Relaxed structures: MgSnAs2

A uniaxial stress strained MgSnAs2 along [11-20]. Positive strain is tensile. Indices refer to the conventional cell of the ordered crystal (R3m). The atoms and the rest of the lattice relaxed, so that the only stress is the imposed one.

MgSnAs2 (R3m), -1.5% uniaxial strain along [11-20], relaxed in PBEsol (VASP):
{"group": "Cm", "cell": {"a": 7.485, "b": 4.225, "c": 7.394, "beta": 110.14}, "sites": [["As", "2a", 0.3683, 0, 0.1089], ["As", "2a", 0.3785, 0.5, 0.6376], ["Mg", "2a", 0.0115, 0, 0.0289], ["Sn", "2a", 0.4917, 0, 0.4746]]}

MgSnAs2 (R3m), -0.75% uniaxial strain along [11-20], relaxed in PBEsol (VASP):
{"group": "Cm", "cell": {"a": 7.458, "b": 4.258, "c": 7.373, "beta": 109.92}, "sites": [["As", "2a", 0.1211, 0, 0.3624], ["As", "2a", 0.1313, 0.5, 0.8917], ["Mg", "2a", 0.4893, 0.5, 0.9706], ["Sn", "2a", 0.0083, 0.5, 0.5252]]}

MgSnAs2 (R3m), +0.75% uniaxial strain along [11-20], relaxed in PBEsol (VASP):
{"group": "Cm", "cell": {"a": 7.402, "b": 4.322, "c": 7.331, "beta": 109.45}, "sites": [["As", "2a", 0.3696, 0, 0.1073], ["As", "2a", 0.3796, 0.5, 0.6374], ["Mg", "2a", 0.009, 0, 0.0302], ["Sn", "2a", 0.4918, 0, 0.4751]]}

MgSnAs2 (R3m), +1.5% uniaxial strain along [11-20], relaxed in PBEsol (VASP):
{"group": "Cm", "cell": {"a": 7.373, "b": 4.354, "c": 7.31, "beta": 109.2}, "sites": [["As", "2a", 0.3701, 0, 0.1068], ["As", "2a", 0.38, 0.5, 0.6373], ["Mg", "2a", 0.008, 0, 0.0306], ["Sn", "2a", 0.4919, 0, 0.4753]]}

MgSnAs2 (R3m), +1.5% uniaxial strain along [11-20], other dimensions held, relaxed in PBEsol (VASP):
{"group": "Cm", "cell": {"a": 7.43, "b": 4.354, "c": 7.352, "beta": 109.69}, "sites": [["As", "2a", 0.3692, 0, 0.1071], ["As", "2a", 0.3805, 0.5, 0.6369], ["Mg", "2a", 0.008, 0, 0.0307], ["Sn", "2a", 0.4923, 0, 0.4753]]}
